Relaxed structures: Al2AsSb

In Al2AsSb, every Al atom was replaced by B, Ga or In. Each began in the structure of Al2AsSb, and the atoms and the lattice relaxed within its symmetry.

Ga2AsSb (P-4m2), held on the lattice of Al2AsSb, relaxed in PBEsol (VASP):
{"group": "P-4m2", "cell": {"a": 4.191, "c": 5.927}, "sites": [["As", "1b", 0.5, 0.5, 0], ["Ga", "2g", 0, 0.5, 0.7672], ["Sb", "1d", 0, 0, 0.5]]}
